Relaxed structures: Gd2Zr2O7

In Gd2Zr2O7, one O atom in 28 (next to 2 Zr) was replaced by F or S. All runs used one cell of 44 atoms, in which the atoms and the lattice relaxed.

Gd2Zr2O7 (Fd-3m), spin-polarized, relaxed in HSE06:
{"group": "Fd-3m", "origin": 2, "cell": {"a": 10.558}, "sites": [["Gd", "16d", 0, 0, 0.5], ["O", "8b", 0.125, 0.125, 0.625], ["O", "48f", 0.0871, 0.375, 0.375], ["Zr", "16c", 0, 0, 0]]}

Gd2Zr2O7 (Fd-3m), spin-polarized, relaxed in HISS:
{"group": "Fd-3m", "origin": 2, "cell": {"a": 10.538}, "sites": [["Gd", "16d", 0, 0, 0.5], ["O", "8b", 0.125, 0.125, 0.625], ["O", "48f", 0.0869, 0.375, 0.375], ["Zr", "16c", 0, 0, 0]]}

F substituting for O (next to 2 Zr) in Gd2Zr2O7 (Fd-3m), 1 in 28, spin-polarized, relaxed in PBEsol:
44
Lattice="-5.2637 -5.2467 0.0041 -5.2637 5.2467 -0.0041 0 0.0082 -10.4857" pbc="T T T"
O -2.251 0.033 -10.469
O -5.299 -2.972 -10.435
O -2.633 -2.617 -10.105
Zr -9.181 1.228 -9.311
Zr -1.3 -1.29 -9.188
Gd -6.67 -1.245 -9.239
Gd -3.936 1.336 -9.194
O -5.291 -5.165 -8.256
O -7.847 -2.617 -7.862
F -4.734 -2.617 -7.862
O -7.903 0.421 -7.903
O -5.621 2.629 -7.866
O -2.639 -0.409 -7.825
O -5.291 -0.07 -7.468
Zr -6.564 1.302 -6.541
Gd -1.406 1.258 -6.49
Gd -3.936 3.923 -6.539
Zr -3.917 -1.216 -6.418
O -2.633 -2.617 -5.62
O -5.299 -2.262 -5.29
O -7.515 -0.021 -5.259
O -2.974 0.041 -5.198
O -5.24 2.206 -5.238
O -5.27 5.227 -5.241
O -2.648 2.621 -4.957
Gd -3.947 -3.931 -3.927
Zr -6.626 -1.355 -3.887
Gd -6.576 3.931 -3.89
Zr -3.912 1.388 -3.828
O -5.26 -0.001 -3.03
O -5.545 -2.621 -2.619
O -2.649 -2.621 -2.619
O -7.897 -0.27 -2.638
O -2.633 0.274 -2.605
O -5.047 2.625 -2.623
O -5.26 -5.242 -2.208
Gd -6.576 1.32 -1.357
Zr -1.363 1.359 -1.356
Zr -3.912 3.863 -1.419
Gd -3.947 -1.311 -1.312
O -2.648 2.629 -0.29
O -8.238 -0.037 -0.045
O -5.27 0.024 -0.005
O -5.24 3.044 -0.009

F substituting for O (next to 2 Zr) in Gd2Zr2O7 (Fd-3m), 1 in 28, spin-polarized, relaxed in r2SCAN:
44
Lattice="-5.2943 -5.2788 0.0049 -5.2943 5.2788 -0.0049 0 0.0098 -10.5516" pbc="T T T"
O -5.326 -3.001 -10.502
O -2.251 0.034 -10.537
O -7.941 2.645 -10.16
Zr -9.233 1.24 -9.365
Gd -6.704 -1.256 -9.293
Gd -3.958 1.345 -9.252
Zr -6.6 3.981 -9.252
O -5.319 -5.198 -8.316
O -7.948 0.436 -7.95
O -7.893 -2.632 -7.911
F -4.787 -2.632 -7.911
O -2.654 -0.421 -7.877
O -5.66 2.647 -7.916
O -5.319 -0.067 -7.506
Zr -6.6 1.312 -6.58
Gd -3.958 3.949 -6.58
Zr -3.938 -1.225 -6.463
Gd -1.409 1.27 -6.534
O -2.647 -2.631 -5.667
O -5.326 -2.263 -5.32
O -7.546 -0.019 -5.29
O -5.269 2.214 -5.27
O -5.302 5.261 -5.276
O -3.01 0.043 -5.236
O -2.659 2.639 -4.981
Gd -3.974 -3.955 -3.945
Zr -6.666 -1.362 -3.908
Zr -3.932 1.4 -3.85
Gd -6.615 3.954 -3.915
O -5.288 0 -3.051
O -7.941 -0.274 -2.652
O -5.582 -2.637 -2.635
O -2.666 -2.637 -2.635
O -2.647 0.279 -2.624
O -5.078 2.642 -2.64
O -10.582 0.005 -2.225
Gd -6.615 1.33 -1.365
Zr -1.372 1.366 -1.368
Zr -3.932 3.883 -1.431
Gd -3.974 -1.319 -1.326
O -2.659 2.645 -0.3
O -8.304 -0.038 -0.04
O -5.302 0.023 -0.005
O -5.269 3.07 -0.01

F substituting for O (next to 2 Zr) in Gd2Zr2O7 (Fd-3m), 1 in 28, spin-polarized, relaxed in HSE06:
44
Lattice="-5.287 -5.2724 0.0048 -5.287 5.2724 -0.0048 0 0.0096 -10.538" pbc="T T T"
O -5.315 -3.01 -10.493
O -2.245 0.036 -10.521
O -7.929 2.643 -10.144
Zr -9.217 1.24 -9.354
Gd -6.707 -1.245 -9.283
Gd -3.955 1.351 -9.248
Zr -6.59 3.978 -9.24
O -5.306 -5.193 -8.319
O -7.885 -2.629 -7.901
F -4.753 -2.629 -7.901
O -2.641 -0.425 -7.859
O -7.928 0.44 -7.948
O -5.664 2.643 -7.906
O -5.306 -0.065 -7.484
Zr -6.59 1.309 -6.571
Gd -3.955 3.935 -6.563
Zr -3.93 -1.226 -6.454
Gd -1.42 1.259 -6.524
O -2.642 -2.629 -5.663
O -5.315 -2.248 -5.309
O -7.532 -0.021 -5.286
O -5.257 2.202 -5.266
O -5.298 5.254 -5.268
O -3.014 0.042 -5.227
O -2.654 2.633 -4.969
Gd -3.969 -3.947 -3.944
Zr -6.658 -1.36 -3.904
Gd -6.607 3.954 -3.901
Zr -3.927 1.398 -3.843
O -5.284 0.001 -3.054
O -7.932 -0.278 -2.651
O -5.585 -2.634 -2.632
O -2.665 -2.634 -2.632
O -2.645 0.283 -2.618
O -5.068 2.639 -2.637
O -10.571 0.003 -2.215
Gd -6.607 1.323 -1.373
Zr -1.371 1.365 -1.365
Zr -3.927 3.879 -1.431
Gd -3.969 -1.321 -1.321
O -2.654 2.645 -0.305
O -8.301 -0.037 -0.042
O -5.298 0.023 -0.005
O -5.257 3.075 -0.007

F substituting for O (next to 2 Zr) in Gd2Zr2O7 (Fd-3m), 1 in 28, spin-polarized, relaxed in HISS:
44
Lattice="-5.2763 -5.2614 0.0059 -5.2763 5.2614 -0.0059 0 0.0119 -10.5169" pbc="T T T"
O -5.306 -3.002 -10.469
O -2.236 0.036 -10.5
O -7.913 2.638 -10.118
Gd -6.687 -1.247 -9.266
Zr -9.2 1.241 -9.331
Gd -3.945 1.341 -9.222
Zr -6.577 3.969 -9.222
O -5.296 -5.181 -8.295
O -7.867 -2.622 -7.885
F -4.752 -2.622 -7.885
O -7.915 0.44 -7.929
O -5.651 2.64 -7.891
O -2.639 -0.422 -7.847
O -5.296 -0.062 -7.474
Zr -6.577 1.31 -6.559
Gd -3.945 3.938 -6.559
Gd -1.411 1.265 -6.509
Zr -3.924 -1.223 -6.444
O -2.637 -2.62 -5.658
O -5.306 -2.241 -5.3
O -7.513 -0.019 -5.275
O -5.249 2.199 -5.254
O -5.286 5.245 -5.259
O -3.012 0.043 -5.219
O -2.648 2.63 -4.956
Gd -3.964 -3.943 -3.925
Zr -6.644 -1.354 -3.896
Gd -6.592 3.939 -3.902
Zr -3.918 1.396 -3.838
O -5.27 0 -3.046
O -5.572 -2.628 -2.626
O -2.659 -2.628 -2.626
O -7.915 -0.277 -2.645
O -2.638 0.283 -2.614
O -5.058 2.634 -2.632
O -10.546 0.006 -2.212
Gd -6.592 1.328 -1.363
Zr -1.368 1.36 -1.363
Zr -3.918 3.871 -1.427
Gd -3.964 -1.312 -1.328
O -2.648 2.637 -0.308
O -8.288 -0.037 -0.04
O -5.286 0.022 -0.005
O -5.249 3.068 -0.01

S substituting for O (next to 2 Zr) in Gd2Zr2O7 (Fd-3m), 1 in 28, spin-polarized, relaxed in PBEsol:
44
Lattice="-5.3016 -5.3401 -0.0755 -5.304 5.3426 0.0744 -0.0011 -0.1503 -10.66" pbc="T T T"
O -5.31 -0.173 -10.643
O -2.419 -0.119 -10.464
O -7.863 2.552 -10.377
Zr -9.103 1.067 -9.59
Gd -6.812 -1.505 -9.547
Gd -4.063 1.291 -9.313
Zr -6.628 3.876 -9.247
O -10.281 -0.403 -8.88
O -7.638 0.339 -8.267
S -4.9 -2.773 -8.031
O -5.742 2.555 -7.959
O -2.748 2.559 -7.958
O -2.336 -0.565 -7.712
O -4.976 0.186 -7.076
Zr -6.625 1.247 -6.657
Gd -4.061 3.836 -6.604
Zr -3.797 -1.288 -6.382
Gd -1.506 1.284 -6.442
O -7.726 -0.102 -5.52
O -7.859 2.57 -5.526
O -5.306 -5.385 -5.421
O -5.313 2.348 -5.275
O -5.2 -2.279 -5.179
O -2.865 -0.08 -5.025
O -2.71 2.588 -5.035
Zr -6.732 -1.372 -4.09
Gd -9.151 1.256 -4.142
Zr -4.028 1.299 -3.931
Gd -6.525 3.849 -3.941
O -5.549 0.103 -3.291
O -8.258 -0.536 -2.936
O -6.243 -2.692 -2.69
O -2.687 -2.704 -2.696
O -4.913 2.637 -2.625
O -2.964 0.471 -2.384
O -0.239 -0.16 -2.057
Gd -6.529 1.426 -1.31
Zr -4.03 3.977 -1.323
Gd -3.848 -1.33 -1.178
Zr -1.431 1.303 -1.239
O -8.175 0.012 -0.294
O -5.203 -3.142 -0.211
O -2.716 2.682 -0.218
O -5.318 2.939 0.022

S substituting for O (next to 2 Zr) in Gd2Zr2O7 (Fd-3m), 1 in 28, spin-polarized, relaxed in r2SCAN:
44
Lattice="-5.327 -5.362 -0.0889 -5.3307 5.3657 0.0835 -0.0054 -0.1724 -10.7271" pbc="T T T"
O -5.347 -0.203 -10.711
O -2.406 -0.143 -10.567
O -7.927 2.535 -10.426
Gd -6.863 -1.551 -9.624
Zr -9.163 1.044 -9.626
Zr -1.341 -1.485 -9.388
Gd -4.083 1.236 -9.346
O -10.35 -0.422 -8.88
O -7.723 0.282 -8.274
S -4.934 -2.793 -8.09
O -5.826 2.537 -8.02
O -2.786 2.55 -8.005
O -2.386 -0.552 -7.799
O -5.01 0.174 -7.166
Zr -6.66 1.234 -6.691
Gd -4.058 3.895 -6.663
Gd -1.525 1.29 -6.476
Zr -3.827 -1.301 -6.444
O -7.915 2.574 -5.571
O -5.334 -5.407 -5.473
O -7.736 -0.112 -5.522
O -5.336 2.332 -5.316
O -5.236 -2.271 -5.236
O -2.91 -0.086 -5.08
O -2.703 2.589 -5.01
Zr -6.743 -1.392 -4.088
Gd -9.233 1.265 -4.127
Zr -4.058 1.301 -3.955
Gd -6.566 3.855 -3.98
O -5.552 0.082 -3.27
O -8.26 -0.559 -2.926
O -6.088 -2.698 -2.703
O -2.701 -2.72 -2.72
O -4.946 2.646 -2.64
O -2.945 0.487 -2.431
O -0.21 -0.136 -2.129
Zr -1.421 1.312 -1.276
Gd -6.573 1.433 -1.304
Zr -4.063 3.993 -1.329
Gd -3.905 -1.355 -1.229
O -8.251 0.007 -0.274
O -2.718 2.691 -0.269
O -5.246 -3.193 -0.193
O -5.347 2.977 0.028

S substituting for O (next to 2 Zr) in Gd2Zr2O7 (Fd-3m), 1 in 28, spin-polarized, relaxed in HSE06:
44
Lattice="-5.3252 -5.3594 -0.0848 -5.3283 5.3625 0.0806 -0.0042 -0.1656 -10.7143" pbc="T T T"
O -5.341 -0.192 -10.698
O -2.394 -0.138 -10.543
O -7.916 2.543 -10.394
Gd -6.862 -1.53 -9.605
Zr -9.161 1.051 -9.619
Zr -1.328 -1.476 -9.367
Gd -4.083 1.268 -9.352
O -10.343 -0.409 -8.873
O -7.708 0.311 -8.28
S -4.941 -2.791 -8.077
O -5.806 2.543 -8.009
O -2.781 2.555 -7.996
O -2.375 -0.571 -7.775
O -5.01 0.167 -7.156
Zr -6.647 1.234 -6.693
Gd -4.061 3.872 -6.642
Gd -1.529 1.28 -6.471
Zr -3.827 -1.298 -6.434
O -7.907 2.572 -5.585
O -5.332 -5.405 -5.459
O -7.724 -0.109 -5.527
O -5.333 2.323 -5.308
O -5.222 -2.259 -5.214
O -2.916 -0.088 -5.07
O -2.706 2.587 -5.012
Gd -9.201 1.262 -4.152
Zr -6.745 -1.389 -4.09
Gd -6.56 3.848 -3.98
Zr -4.053 1.296 -3.942
O -5.56 0.092 -3.291
O -8.273 -0.559 -2.937
O -6.17 -2.698 -2.702
O -2.695 -2.717 -2.714
O -4.94 2.645 -2.638
O -2.958 0.491 -2.413
O -0.222 -0.146 -2.094
Zr -1.424 1.313 -1.267
Gd -6.566 1.44 -1.3
Zr -4.057 3.996 -1.338
Gd -3.873 -1.344 -1.196
O -8.252 0.011 -0.277
O -2.72 2.695 -0.261
O -5.23 -3.195 -0.206
O -5.343 2.984 0.025

S substituting for O (next to 2 Zr) in Gd2Zr2O7 (Fd-3m), 1 in 28, spin-polarized, relaxed in HISS:
44
Lattice="-5.3059 -5.3378 -0.0994 -5.3027 5.3348 0.0895 -0.0101 -0.1886 -10.6921" pbc="T T T"
O -5.333 -0.228 -10.664
O -2.369 -0.172 -10.585
O -7.915 2.483 -10.379
Gd -6.839 -1.598 -9.613
Zr -9.141 1.01 -9.579
Zr -1.35 -1.501 -9.379
Gd -4.064 1.142 -9.257
O -10.343 -0.43 -8.816
O -7.774 0.214 -8.177
S -4.924 -2.802 -8.063
O -5.856 2.486 -8.015
O -2.788 2.523 -7.975
O -2.442 -0.525 -7.835
O -5.025 0.139 -7.21
Gd -9.287 -1.368 -6.777
Zr -6.634 1.224 -6.652
Zr -3.825 -1.301 -6.449
Gd -1.53 1.293 -6.445
O -7.897 2.563 -5.564
O -5.315 -5.381 -5.472
O -7.662 -0.118 -5.459
O -5.315 2.262 -5.299
O -5.231 -2.235 -5.247
O -2.928 -0.079 -5.104
O -2.669 2.574 -4.925
Zr -6.693 -1.387 -4.045
Gd -9.256 1.271 -4.041
Gd -6.54 3.826 -3.981
Zr -4.036 1.292 -3.941
O -5.464 0.03 -3.179
O -8.166 -0.555 -2.87
O -5.911 -2.709 -2.714
O -2.684 -2.708 -2.717
O -4.927 2.628 -2.633
O -2.872 0.475 -2.473
O -0.154 -0.104 -2.191
Gd -3.933 -1.351 -1.288
Zr -1.394 1.294 -1.296
Gd -6.551 1.415 -1.287
Zr -4.04 3.961 -1.32
O -2.685 2.67 -0.331
O -5.25 -3.2 -0.171
O -8.239 -0.017 -0.238
O -5.325 2.996 0.024
